Crystal record: La2Ti4PdRh3 (Amm2)

This crystal was built from LaTi2Rh2 (I4/mmm) by replacing 25% of the Rh by Pd in an ordered pattern.

How was it computed?
Our DFT code relaxed the cell in r2SCAN, with our DFT code's soft PAW datasets, plane waves to 500 eV, Gaussian smearing of 0.1 eV. A copy was also relaxed with the hybrid HSE06 (our DFT code) and PBEsol (our DFT code).

Computing times, on virtual CPUs of a shared AMD EPYC server
Method | k-points | One run
r2SCAN (our DFT code) | 6×5×6 | 1.9 min on 1 CPU
PBEsol (our DFT code) | 6×5×6 | 72 s on 1 CPU
TPSS (VASP) | 6×5×6 | not given
HSE06 (our DFT code) | 6×5×6 | 82 s on 8 CPUs
One run is the wall time to compute the 10-atom cell from scratch, at fixed geometry with those k-points, plus any analysis of its bands, orbitals and charges, which differs between methods.

HSE06 tends to make a metal's bands too wide and its moments too large, so a GGA is often nearer to measurement. The density of states is a broadened average over interpolated bands, and can be 20% or more from the value at the Fermi level itself.

What does the calculation predict?
Property | r2SCAN | HSE06 | PBEsol
Formation energy (eV/atom) | −0.646 | −0.718 | −0.577
Volume per atom (Å³) | 20.14 | 20.00 | 19.54
Bulk modulus (GPa) | n/a | n/a | 120
Density of states within 0.4 eV of E_F (states/eV per atom) | 0.86 | 0.71 | 0.87
Shear modulus (GPa) | n/a | n/a | 33
Debye temperature from elasticity (K) | n/a | n/a | 260

It has no band gap in r2SCAN, and the states at the Fermi level are mainly Ti d and La d. It has none in HSE06 either.

What is known of its stability?
At 0 K, r2SCAN finds no imaginary vibration at the zone centre. Its r2SCAN energy of mixing from LaTi2Rh2 and LaTi2Pd2 in the I4/mmm structure is −11 meV/atom.

Where are the atoms?
The crystal is orthorhombic (Amm2). Its primitive cell in POSCAR format:
La2Ti4PdRh3
1.0
4.3454 4.3454 0
4.3438 -4.3438 0
-2.1727 -2.1727 -5.3341
Ti Pd Rh La
4 1 3 2
Direct
0.9987 0.7536 0.5033
0.5045 0.2464 0.5033
0.5045 0.7536 0.5033
0.9987 0.2464 0.5033
0.1223 0.5 0.2447
0.6287 0 0.2574
0.3719 0 0.7437
0.8687 0.5 0.7374
0.001 0 0.002
0.5008 0.5 0.0017